Crystal record: HfGeSi2O8 (Pm)

This crystal was derived from SnGeSi2O8 (Pm; itself made from SiO2 by substitution) by replacing Sn by Hf.

How was it computed?
Structure relaxed by PBEsol in the program VASP. Also run on that structure: G0W0@PBE (VASP) and mBJ (VASP). Relaxed separately: the machine-learned potential MACE-MPA-0.

Computing times, on virtual CPUs of a shared server
Method | k-points | One run
PBEsol (VASP) | 6×8×3 | not given
mBJ (VASP) | 6×8×3 | not given
HSE06@PBE (GPAW) | 3×5×2 | 3.9 min on 2 CPUs
G0W0@PBE (VASP) | 3×4×1 | not given
MACE-MPA-0 | n/a | under 1 s on 1 CPU
One run is the wall time to compute the 12-atom cell from scratch, at fixed geometry with those k-points, plus any analysis of its bands, orbitals and charges, which differs between methods.

The G0W0@PBE gap is rough, as its k-mesh is coarse.

Where are the atoms?
The crystal is monoclinic (Pm). Its primitive cell in fractional coordinates:
a, b, c = 4.384, 2.868, 8.915 Å; α, β, γ = 90°, 90°, 90°
O 0.7167 0 0.3563
O 0.1929 0.5 0.423
O 0.2691 0 0.1296
O 0.8164 0.5 0.0704
O 0.6934 0 0.8468
O 0.1959 0.5 0.8907
O 0.322 0 0.6656
O 0.7948 0.5 0.6162
Si 0.9987 0 0.9812
Si 0.5005 0.5 0.7566
Ge 0.0011 0 0.5206
Hf 0.4985 0.5 0.2429

Hf has 6 O at 2.00 to 2.09 Å; Si has 6 O at 1.78 to 1.86 Å; Ge has 6 O at 1.88 to 1.92 Å.

What does the calculation predict?
Property | Method and value
Band gap (eV) | PBEsol gives 1.93, G0W0@PBE gives 4.02, mBJ gives 3.69
Formation energy (eV/atom) | PBEsol gives −2.657, MACE-MPA-0 gives −2.664
Volume per atom (Å³) | PBEsol gives 9.34, MACE-MPA-0 gives 9.51
Bulk modulus (GPa) | MACE-MPA-0 gives 239
Harmonic-mean electron mass (m_e) | PBEsol gives 0.580
Harmonic-mean hole mass (m_e) | PBEsol gives 1.58

In PBEsol the gap is direct; the valence edge is mainly O p.

What is known of its stability?
At 0 K, MACE-MPA-0 finds no imaginary vibration in a supercell of 48 atoms.